Relaxed structures: BeHg3Te4

In BeHg3Te4, one Hg atom in 12 (site 2 of 2) was replaced by Ag or Au. All runs used one cell of 32 atoms, in which the atoms and the lattice relaxed.

BeHg3Te4 (Amm2), relaxed in SG4 (VASP):
{"group": "Amm2", "cell": {"a": 4.422, "b": 8.891, "c": 12.635}, "sites": [["Be", "2b", 0.5, 0, 0], ["Hg", "2b", 0.5, 0, 0.5043], ["Hg", "4d", 0, 0.243, 0.7501], ["Te", "2a", 0, 0, 0.3741], ["Te", "2a", 0, 0, 0.8949], ["Te", "4e", 0.5, 0.2269, 0.1133]]}

BeHg3Te4 (Amm2), relaxed in r2SCAN+D4 (our DFT code):
{"group": "Amm2", "cell": {"a": 4.448, "b": 8.936, "c": 12.697}, "sites": [["Be", "2b", 0.5, 0, 0.0009], ["Hg", "2b", 0.5, 0, 0.5038], ["Hg", "4d", 0, 0.2423, 0.7501], ["Te", "2a", 0, 0, 0.3738], ["Te", "2a", 0, 0, 0.8946], ["Te", "4e", 0.5, 0.2274, 0.1134]]}

Ag substituting for Hg (site 2 of 2) in BeHg3Te4 (Amm2), 1 in 12, relaxed in r2SCAN (our DFT code):
{"group": "Imm2", "cell": {"a": 8.961, "b": 17.736, "c": 12.75}, "sites": [["Ag", "2a", 0, 0, 0.49], ["Be", "2a", 0, 0, 0.9995], ["Be", "2b", 0, 0.5, 0.9954], ["Be", "4d", 0, 0.2502, 0.9997], ["Hg", "2b", 0, 0.5, 0.4956], ["Hg", "4d", 0, 0.246, 0.4989], ["Hg", "8e", 0.244, 0.1218, 0.2509], ["Hg", "8e", 0.2462, 0.3734, 0.2486], ["Te", "4c", 0.2278, 0, 0.8861], ["Te", "4c", 0.2313, 0.5, 0.8902], ["Te", "4d", 0, 0.119, 0.6236], ["Te", "4d", 0, 0.1248, 0.1068], ["Te", "4d", 0, 0.3739, 0.6254], ["Te", "4d", 0, 0.3748, 0.1061], ["Te", "8e", 0.2283, 0.2508, 0.887]]}

Ag substituting for Hg (site 2 of 2) in BeHg3Te4 (Amm2), 1 in 12, relaxed in PBEsol (our DFT code):
{"group": "Imm2", "cell": {"a": 8.874, "b": 17.568, "c": 12.619}, "sites": [["Ag", "2a", 0, 0, 0.4898], ["Be", "2a", 0, 0, 0.0002], ["Be", "2b", 0, 0.5, 0.9965], ["Be", "4d", 0, 0.2501, 0.0002], ["Hg", "2b", 0, 0.5, 0.4955], ["Hg", "4d", 0, 0.2464, 0.4988], ["Hg", "8e", 0.2438, 0.1221, 0.2511], ["Hg", "8e", 0.2463, 0.3736, 0.2485], ["Te", "4c", 0.2276, 0, 0.8859], ["Te", "4c", 0.2321, 0.5, 0.8906], ["Te", "4d", 0, 0.1185, 0.6229], ["Te", "4d", 0, 0.1248, 0.1064], ["Te", "4d", 0, 0.374, 0.6257], ["Te", "4d", 0, 0.3749, 0.1056], ["Te", "8e", 0.2282, 0.2507, 0.8869]]}

Ag substituting for Hg (site 2 of 2) in BeHg3Te4 (Amm2), 1 in 12, relaxed in SG4 (VASP):
{"group": "Imm2", "cell": {"a": 8.875, "b": 17.537, "c": 12.62}, "sites": [["Ag", "2a", 0, 0, 0.4881], ["Be", "2a", 0, 0, 0.0004], ["Be", "2b", 0, 0.5, 0.997], ["Be", "4d", 0, 0.2501, 0.0005], ["Hg", "2b", 0, 0.5, 0.4952], ["Hg", "4d", 0, 0.2459, 0.4987], ["Hg", "8e", 0.2437, 0.1221, 0.251], ["Hg", "8e", 0.2463, 0.3735, 0.2484], ["Te", "4c", 0.227, 0, 0.8863], ["Te", "4c", 0.2313, 0.5, 0.8909], ["Te", "4d", 0, 0.1178, 0.6229], ["Te", "4d", 0, 0.1248, 0.1061], ["Te", "4d", 0, 0.3739, 0.6256], ["Te", "4d", 0, 0.3749, 0.1053], ["Te", "8e", 0.2277, 0.2507, 0.8873]]}

Ag substituting for Hg (site 2 of 2) in BeHg3Te4 (Amm2), 1 in 12, relaxed in r2SCAN+D4 (our DFT code):
{"group": "Imm2", "cell": {"a": 8.926, "b": 17.64, "c": 12.696}, "sites": [["Ag", "2a", 0, 0, 0.4892], ["Be", "2a", 0, 0, 0.9997], ["Be", "2b", 0, 0.5, 0.9959], ["Be", "4d", 0, 0.2502, 0.9999], ["Hg", "2b", 0, 0.5, 0.4953], ["Hg", "4d", 0, 0.2458, 0.4986], ["Hg", "8e", 0.2435, 0.1219, 0.2508], ["Hg", "8e", 0.2457, 0.3734, 0.2486], ["Te", "4c", 0.2276, 0, 0.8862], ["Te", "4c", 0.231, 0.5, 0.8903], ["Te", "4d", 0, 0.1187, 0.6239], ["Te", "4d", 0, 0.1248, 0.1066], ["Te", "4d", 0, 0.3738, 0.6255], ["Te", "4d", 0, 0.3748, 0.1059], ["Te", "8e", 0.2281, 0.2508, 0.8871]]}

Ag substituting for Hg (site 2 of 2) in BeHg3Te4 (Amm2), 1 in 12, relaxed in HSE06 (our DFT code):
{"group": "Imm2", "cell": {"a": 8.952, "b": 17.747, "c": 12.687}, "sites": [["Ag", "2a", 0, 0, 0.4896], ["Be", "2a", 0, 0, 0.9999], ["Be", "2b", 0, 0.5, 0.9953], ["Be", "4d", 0, 0.25, 0.0001], ["Hg", "2b", 0, 0.5, 0.4951], ["Hg", "4d", 0, 0.2471, 0.4989], ["Hg", "8e", 0.2447, 0.1223, 0.2515], ["Hg", "8e", 0.2471, 0.3737, 0.2483], ["Te", "4c", 0.2272, 0, 0.8859], ["Te", "4c", 0.23, 0.5, 0.8899], ["Te", "4d", 0, 0.1199, 0.6228], ["Te", "4d", 0, 0.1247, 0.1073], ["Te", "4d", 0, 0.3744, 0.6253], ["Te", "4d", 0, 0.3747, 0.1063], ["Te", "8e", 0.2279, 0.2505, 0.887]]}

Au substituting for Hg (site 2 of 2) in BeHg3Te4 (Amm2), 1 in 12, relaxed in r2SCAN (our DFT code):
{"group": "Imm2", "cell": {"a": 8.955, "b": 17.752, "c": 12.724}, "sites": [["Au", "2a", 0, 0, 0.4895], ["Be", "2a", 0, 0, 0.9993], ["Be", "2b", 0, 0.5, 0.9978], ["Be", "4d", 0, 0.2503, 0.9992], ["Hg", "2b", 0, 0.5, 0.4949], ["Hg", "4d", 0, 0.2481, 0.4995], ["Hg", "8e", 0.2421, 0.1222, 0.2518], ["Hg", "8e", 0.2473, 0.3737, 0.2479], ["Te", "4c", 0.2274, 0, 0.8857], ["Te", "4c", 0.2335, 0.5, 0.8916], ["Te", "4d", 0, 0.1188, 0.6208], ["Te", "4d", 0, 0.1248, 0.1064], ["Te", "4d", 0, 0.3748, 0.1059], ["Te", "4d", 0, 0.375, 0.6272], ["Te", "8e", 0.2283, 0.2504, 0.8868]]}

Au substituting for Hg (site 2 of 2) in BeHg3Te4 (Amm2), 1 in 12, relaxed in PBEsol (our DFT code):
{"group": "Imm2", "cell": {"a": 8.852, "b": 17.582, "c": 12.632}, "sites": [["Au", "2a", 0, 0, 0.4914], ["Be", "2a", 0, 0, 0.9998], ["Be", "2b", 0, 0.5, 0.9979], ["Be", "4d", 0, 0.2502, 0.9999], ["Hg", "2b", 0, 0.5, 0.4956], ["Hg", "4d", 0, 0.2473, 0.4989], ["Hg", "8e", 0.2427, 0.1222, 0.2513], ["Hg", "8e", 0.2465, 0.3737, 0.2486], ["Te", "4c", 0.2276, 0, 0.8855], ["Te", "4c", 0.2345, 0.5, 0.8911], ["Te", "4d", 0, 0.1188, 0.6219], ["Te", "4d", 0, 0.1248, 0.1057], ["Te", "4d", 0, 0.3744, 0.6264], ["Te", "4d", 0, 0.3749, 0.1053], ["Te", "8e", 0.2283, 0.2507, 0.8866]]}

Au substituting for Hg (site 2 of 2) in BeHg3Te4 (Amm2), 1 in 12, relaxed in SG4 (VASP):
{"group": "Imm2", "cell": {"a": 8.848, "b": 17.552, "c": 12.639}, "sites": [["Au", "2a", 0, 0, 0.4908], ["Be", "2a", 0, 0, 0], ["Be", "2b", 0, 0.5, 0.9982], ["Be", "4d", 0, 0.2502, 0.0001], ["Hg", "2b", 0, 0.5, 0.4953], ["Hg", "4d", 0, 0.2471, 0.4988], ["Hg", "8e", 0.2425, 0.1221, 0.2512], ["Hg", "8e", 0.2464, 0.3736, 0.2485], ["Te", "4c", 0.2271, 0, 0.8858], ["Te", "4c", 0.2343, 0.5, 0.8915], ["Te", "4d", 0, 0.1183, 0.6218], ["Te", "4d", 0, 0.1248, 0.1053], ["Te", "4d", 0, 0.3744, 0.6265], ["Te", "4d", 0, 0.375, 0.1049], ["Te", "8e", 0.2278, 0.2507, 0.8869]]}

Au substituting for Hg (site 2 of 2) in BeHg3Te4 (Amm2), 1 in 12, relaxed in r2SCAN+D4 (our DFT code):
{"group": "Imm2", "cell": {"a": 8.925, "b": 17.661, "c": 12.663}, "sites": [["Au", "2a", 0, 0, 0.488], ["Be", "2a", 0, 0, 0.9996], ["Be", "2b", 0, 0.5, 0.9983], ["Be", "4d", 0, 0.2503, 0.9995], ["Hg", "2b", 0, 0.5, 0.4942], ["Hg", "4d", 0, 0.2482, 0.4995], ["Hg", "8e", 0.2415, 0.1223, 0.2517], ["Hg", "8e", 0.247, 0.3736, 0.2477], ["Te", "4c", 0.2271, 0, 0.8857], ["Te", "4c", 0.2327, 0.5, 0.8916], ["Te", "4d", 0, 0.1187, 0.6208], ["Te", "4d", 0, 0.1248, 0.1063], ["Te", "4d", 0, 0.3748, 0.1059], ["Te", "4d", 0, 0.3751, 0.6276], ["Te", "8e", 0.2281, 0.2503, 0.8871]]}

Au substituting for Hg (site 2 of 2) in BeHg3Te4 (Amm2), 1 in 12, relaxed in HSE06 (our DFT code):
{"group": "Imm2", "cell": {"a": 8.937, "b": 17.727, "c": 12.696}, "sites": [["Au", "2a", 0, 0, 0.4901], ["Be", "2a", 0, 0, 0.9995], ["Be", "2b", 0, 0.5, 0.997], ["Be", "4d", 0, 0.2501, 0.9996], ["Hg", "2b", 0, 0.5, 0.4956], ["Hg", "4d", 0, 0.2477, 0.4985], ["Hg", "8e", 0.2434, 0.1223, 0.2516], ["Hg", "8e", 0.2474, 0.3741, 0.2481], ["Te", "4c", 0.2275, 0, 0.886], ["Te", "4c", 0.2333, 0.5, 0.8913], ["Te", "4d", 0, 0.1192, 0.6214], ["Te", "4d", 0, 0.1247, 0.1068], ["Te", "4d", 0, 0.3745, 0.6267], ["Te", "4d", 0, 0.3748, 0.106], ["Te", "8e", 0.2279, 0.2504, 0.8867]]}
